Relaxed structures: In5GaTeSe5

One point defect at a time was put into In5GaTeSe5: In vacancy (site 1 of 5); Ga-on-In antisite (site 4 of 5); H interstitial. The perfect cell has 36 atoms. Its lattice was held, and the atoms relaxed.

In5GaTeSe5 (P3m1), relaxed in r2SCAN+D3(BJ):
{"group": "P3m1", "cell": {"a": 4.028, "c": 25.306}, "sites": [["Ga", "1c", "2/3", "1/3", 0.4455], ["In", "1a", 0, 0, 0.0099], ["In", "1a", 0, 0, 0.1195], ["In", "1b", "1/3", "2/3", 0.6595], ["In", "1b", "1/3", "2/3", 0.7696], ["In", "1c", "2/3", "1/3", 0.342], ["Se", "1a", 0, 0, 0.6098], ["Se", "1a", 0, 0, 0.8195], ["Se", "1b", "1/3", "2/3", 0.2925], ["Se", "1b", "1/3", "2/3", 0.4866], ["Se", "1c", "2/3", "1/3", 0.1692], ["Te", "1c", "2/3", "1/3", 0.9494]]}

In5GaTeSe5 (P3m1), relaxed in rVV10:
{"group": "P3m1", "cell": {"a": 4.124, "c": 25.055}, "sites": [["Ga", "1b", "1/3", "2/3", 0.447], ["In", "1a", 0, 0, 0.0082], ["In", "1a", 0, 0, 0.121], ["In", "1b", "1/3", "2/3", 0.3404], ["In", "1c", "2/3", "1/3", 0.6581], ["In", "1c", "2/3", "1/3", 0.7713], ["Se", "1a", 0, 0, 0.6071], ["Se", "1a", 0, 0, 0.8226], ["Se", "1b", "1/3", "2/3", 0.172], ["Se", "1c", "2/3", "1/3", 0.2896], ["Se", "1c", "2/3", "1/3", 0.4894], ["Te", "1b", "1/3", "2/3", 0.9464]]}

A neutral In vacancy (site 1 of 5) in In5GaTeSe5 (P3m1), 36-atom cell, spin-polarized, relaxed in r2SCAN+D3(BJ):
35
Lattice="6.0416 3.4881 0 0 -6.9763 0 0 0 -25.3061" pbc="T T T"
In 2.397 -3.606 -25.098
In 4.13 0.378 -25.099
In 5.858 -3.594 -22.887
In 1.837 -3.639 -22.359
In 3.807 -0.078 -22.361
Se 3.955 -2.478 -21.285
Se 1.649 0.952 -21.26
Se 5.872 1.178 -21.287
Se 1.921 -1.219 -18.089
Se 5.947 -1.215 -18.089
Se 3.927 2.267 -18.091
In 3.933 -2.381 -16.836
In 1.917 1.107 -16.831
In 5.946 1.108 -16.835
Ga 3.943 -2.377 -14.212
Ga 1.927 1.113 -14.209
Ga 5.955 1.115 -14.212
Se 1.93 -1.213 -13.168
Se 5.956 -1.21 -13.167
Se 3.942 2.276 -13.166
Se 2.021 -3.485 -9.962
Se 6.032 -3.49 -9.987
Se 4.031 0.01 -9.96
In 0.005 -4.66 -8.717
In 4.033 -4.644 -8.689
In 2.005 -1.149 -8.717
In 0.017 -4.662 -5.929
In 4.045 -4.636 -5.894
In 2.008 -1.139 -5.928
Se 2.013 -3.459 -4.667
Se 4.05 -0.01 -4.67
Se 0.011 -6.966 -4.618
Te 2.383 1.365 -1.668
Te 4.911 -2.296 -0.175
Te 0.478 -1.59 -0.179

A neutral In vacancy (site 1 of 5) in In5GaTeSe5 (P3m1), 36-atom cell, spin-polarized, relaxed in rVV10:
35
Lattice="6.1857 3.5713 0 0 -7.1427 0 0 0 -25.0555" pbc="T T T"
In 2.372 -3.646 -24.941
In 4.216 0.302 -24.94
In 6.04 3.484 -22.844
In 1.942 -3.683 -22.134
In 3.969 -0.053 -22.132
Se 4.151 -2.529 -21.095
Se 1.716 0.989 -21.099
Se 6.073 1.284 -21.096
Se 4.04 -4.807 -18.002
Se 1.988 -1.232 -17.999
Se 6.11 -1.229 -17.999
In 1.984 -5.994 -16.714
In 4.046 -2.423 -16.72
In 6.108 1.149 -16.72
Ga 1.989 -5.991 -14.031
Ga 4.054 -2.421 -14.034
Ga 6.113 1.155 -14.034
Se 4.053 -4.799 -12.958
Se 1.993 -1.229 -12.961
Se 6.115 -1.226 -12.961
Se 2.064 -3.57 -9.857
Se 4.127 0 -9.857
Se 6.178 3.566 -9.866
In 0.005 -4.77 -8.578
In 2.059 -1.184 -8.578
In 4.122 2.379 -8.569
In 0.01 -4.771 -5.727
In 2.06 -1.179 -5.727
In 4.129 2.382 -5.716
Se 2.065 -3.554 -4.434
Se 4.142 -0.008 -4.434
Se 6.182 3.567 -4.416
Te 2.197 1.265 -1.602
Te 4.908 -2.379 -0.491
Te 0.395 -1.708 -0.493

A neutral Ga-on-In antisite (site 4 of 5) in In5GaTeSe5 (P3m1), 36-atom cell, relaxed in r2SCAN+D3(BJ):
{"group": "P31m", "cell": {"a": 6.976, "c": 25.306}, "sites": [["Ga", "1a", 0, 0, 0.2293], ["Ga", "3c", 0, 0.6666, 0.5538], ["In", "1a", 0, 0, 0.3338], ["In", "2b", "1/3", "2/3", 0.2307], ["In", "2b", "1/3", "2/3", 0.3405], ["In", "3c", 0, 0.3332, 0.8815], ["In", "3c", 0, 0.3333, 0.9912], ["In", "3c", 0, 0.6664, 0.6573], ["Se", "1a", 0, 0, 0.5128], ["Se", "1a", 0, 0, 0.7068], ["Se", "2b", "1/3", "2/3", 0.5126], ["Se", "2b", "1/3", "2/3", 0.707], ["Se", "3c", 0, 0.315, 0.1837], ["Se", "3c", 0, 0.3265, 0.3879], ["Se", "3c", 0, 0.6666, 0.8317], ["Te", "3c", 0, 0.6663, 0.0517]]}

A neutral Ga-on-In antisite (site 4 of 5) in In5GaTeSe5 (P3m1), 36-atom cell, relaxed in rVV10:
{"group": "P31m", "cell": {"a": 7.143, "c": 25.055}, "sites": [["Ga", "1a", 0, 0, 0.2276], ["Ga", "3c", 0, 0.6667, 0.5523], ["In", "1a", 0, 0, 0.3353], ["In", "2b", "1/3", "2/3", 0.2291], ["In", "2b", "1/3", "2/3", 0.342], ["In", "3c", 0, 0.3331, 0.88], ["In", "3c", 0, 0.3332, 0.9929], ["In", "3c", 0, 0.6665, 0.659], ["Se", "1a", 0, 0, 0.5098], ["Se", "1a", 0, 0, 0.7099], ["Se", "2b", "1/3", "2/3", 0.5097], ["Se", "2b", "1/3", "2/3", 0.71], ["Se", "3c", 0, 0.3155, 0.1805], ["Se", "3c", 0, 0.3267, 0.3907], ["Se", "3c", 0, 0.6665, 0.8288], ["Te", "3c", 0, 0.6662, 0.0547]]}

A neutral H interstitial in In5GaTeSe5 (P3m1), 36-atom cell, relaxed in r2SCAN+D3(BJ):
37
Lattice="6.0416 3.4881 0 0 -6.9763 0 0 0 -25.3061" pbc="T T T"
In 2.05 -3.513 -25.038
In 0.038 -0.025 -25.038
In 4.065 -0.023 -24.999
In 2.051 -3.512 -22.257
In 0.037 -0.024 -22.257
In 4.065 -0.024 -22.226
Se 4.065 -2.359 -20.996
Se 0.046 -2.345 -20.996
Se 2.043 1.144 -20.996
Se 0.037 -4.676 -17.887
Se 2.052 -1.188 -17.887
Se 4.065 2.3 -17.887
In 0.038 -2.351 -16.631
In 4.065 -2.351 -16.631
In 2.051 1.138 -16.631
Ga 0.038 -2.35 -14.01
Ga 4.065 -2.351 -14.01
Ga 2.05 1.138 -14.01
Se 0.035 -4.674 -12.979
Se 2.053 -1.186 -12.979
Se 4.065 2.298 -12.979
Se 2.05 -3.512 -9.915
Se 0.038 -0.024 -9.915
Se 4.065 -0.021 -9.764
In 0.085 -4.704 -8.629
In 4.065 -4.613 -8.628
In 2.003 -1.216 -8.629
In 0.275 -4.817 -5.863
In 4.065 -4.389 -5.862
In 1.813 -1.329 -5.863
Se 4.065 -0.023 -4.885
Se 2.048 -3.514 -4.413
Se 0.04 -0.026 -4.413
H 4.065 -0.042 -3.388
Te 0.025 -2.357 -1.267
Te 4.065 -2.335 -1.265
Te 2.063 1.132 -1.267

A neutral H interstitial in In5GaTeSe5 (P3m1), 36-atom cell, relaxed in rVV10:
37
Lattice="6.1857 3.5713 0 0 -7.1427 0 0 0 -25.0555" pbc="T T T"
In 2.1 -3.597 -24.816
In 0.038 -0.026 -24.816
In 4.162 -0.026 -24.756
In 2.1 -3.596 -21.983
In 0.038 -0.025 -21.983
In 4.162 -0.025 -21.934
Se 0.051 -2.398 -20.695
Se 4.162 -2.42 -20.695
Se 2.088 1.173 -20.695
Se 0.036 -4.783 -17.783
Se 2.102 -1.211 -17.783
Se 4.162 2.356 -17.783
In 0.04 -2.402 -16.509
In 4.162 -2.405 -16.509
In 2.098 1.169 -16.509
Ga 0.04 -2.402 -13.836
Ga 4.162 -2.405 -13.836
Ga 2.098 1.169 -13.836
Se 0.033 -4.782 -12.775
Se 2.105 -1.21 -12.775
Se 4.162 2.353 -12.775
Se 2.1 -3.599 -9.92
Se 0.038 -0.028 -9.92
Se 4.162 -0.028 -9.76
In 0.09 -4.819 -8.608
In 4.162 -4.73 -8.608
In 2.048 -1.248 -8.608
In 0.316 -4.951 -5.759
In 4.162 -4.47 -5.759
In 1.822 -1.38 -5.759
Se 4.162 -0.029 -4.897
Se 2.1 -3.601 -4.252
Se 0.038 -0.029 -4.252
H 4.162 -0.027 -3.392
Te 0.018 -2.418 -1.309
Te 4.162 -2.384 -1.31
Te 2.12 1.153 -1.309
